Computed properties of K2Na2SiO4 (C2/m)

This crystal was built from K2Li2PbO4 (C2/m) by replacing Li by Na, then replacing Pb by Si.

We optimised the atoms and lattice with plane-wave HSE06 in our DFT code, keeping the symmetry. For comparison we relaxed it with r2SCAN (our DFT code) and the machine-learned potential SevenNet-l3i5+D3(BJ).

Computing times, on virtual CPUs of a shared AMD EPYC server
Method | k-points | One run
HSE06 (our DFT code) | 8×8×4 | 36 s on 4 CPUs
r2SCAN (our DFT code) | 8×8×4 | 48 s on 1 CPU
SCAN (VASP) | 8×8×4 | not given
TASK (VASP) | 8×8×4 | not given
r2SCAN50 (VASP) | 4×4×3 | not given
G0W0@r2SCAN (VASP) | 5×5×2 | not given
evGW0@r2SCAN (VASP) | 3×3×2 | not given
SevenNet-l3i5+D3(BJ) | n/a | under 1 s on 1 CPU
One run is the wall time to compute the 9-atom cell from scratch, at fixed geometry with those k-points, plus any analysis of its bands, orbitals and charges, which differs between methods.

A machine-learned potential finds that this structure, once disturbed, distorts and gains at least 354 meV per atom.

Monoclinic, C2/m (No. 12), with a = 12.123 Å, b = 3.140 Å, c = 8.290 Å, β = 129.1°
Na 4i (0.3612, 0, 0.608)
O 4i (0.1682, 0, 0.244), 4i (0.4421, 0, 0.085)
K 4i (0.1823, 0, 0.795)
Si 2a (0, 0, 0)

Property | Method and value
Band gap (eV) | HSE06 gives 1.95, r2SCAN gives 0.99
Formation energy (eV/atom) | HSE06 gives −1.534, r2SCAN gives −1.696, SevenNet-l3i5+D3(BJ) gives −1.680
Volume per atom (Å³) | HSE06 gives 13.60, r2SCAN gives 13.54, SevenNet-l3i5+D3(BJ) gives 13.24
Harmonic-mean electron mass (m_e) | r2SCAN gives 0.415
Highest TO phonon at Γ (cm⁻¹) | HSE06 gives 689, r2SCAN gives 684, SevenNet-l3i5+D3(BJ) gives 627

In HSE06 the gap is direct. The self-consistent evGW0@r2SCAN in the program VASP gives a band gap of 2.04 eV. r2SCAN50 typically makes a semiconductor's gap 2.2 eV too wide. The hybrid r2SCAN50 in the program VASP disagrees on the band gap, giving 4.82 eV. TASK in the program VASP disagrees on the band gap, giving 3.28 eV.

At 0 K, HSE06 finds it unstable, with imaginary vibration at the zone centre (down to 335i cm⁻¹).